Cubic CdZnV4O8 from first principles

The starting structure is that of ZnCr2O4 (Fd-3m), with half of the Zn replaced by Cd and Cr replaced by V in one ordered arrangement.

How was it computed?
VASP relaxed the cell in LDA, with PBE PAW potentials (O, V_sv, Zn, Cd), a 520 eV cutoff, Gaussian smearing of 0.1 eV. A copy was also relaxed with the machine-learned potential SevenNet-l3i5.

Computing times, on virtual CPUs of a shared server
Method | k-points | One run
LDA (VASP) | 7×7×7 | 3.5 min on 4 CPUs
SevenNet-l3i5 | n/a | under 1 s on 1 CPU
One run is the wall time to compute the 14-atom cell from scratch, at fixed geometry with those k-points, plus any analysis of its bands, orbitals and charges, which differs between methods.

LDA often misses the gap of magnetic compounds like this one. Bulk CdZnV4O8 was computed with parallel spins. At its relaxed geometry under LDA, one antiparallel start ends within 15 meV per magnetic atom, so the true order is left open.

Where are the atoms?
The crystal is cubic (F-43m). Its primitive cell in fractional coordinates:
a, b, c = 5.864, 5.864, 5.864 Å; α, β, γ = 60°, 60°, 60°
O 0.6296 0.1112 0.6296
O 0.1047 0.1047 0.6859
O 0.1047 0.1047 0.1047
O 0.6859 0.1047 0.1047
O 0.6296 0.6296 0.6296
O 0.1112 0.6296 0.6296
O 0.1047 0.6859 0.1047
O 0.6296 0.6296 0.1112
V 0.8649 0.8649 0.8649
V 0.4053 0.8649 0.8649
V 0.8649 0.8649 0.4053
V 0.8649 0.4053 0.8649
Zn 0.5 0.5 0.5
Cd 0.25 0.25 0.25

What does the calculation predict?
Property | Method and value
Formation energy (eV/atom) | LDA gives −2.303
Spin moment per atom (μB) | LDA gives 0.14
Volume per atom (Å³) | LDA gives 10.18, SevenNet-l3i5 gives 11.86
Bulk modulus (GPa) | SevenNet-l3i5 gives 145

It has no band gap in LDA, and the states at the Fermi level are mainly V d.

What is known of its stability?
At 0 K, SevenNet-l3i5 finds it unstable, with imaginary vibration at the zone centre (down to 107i cm⁻¹).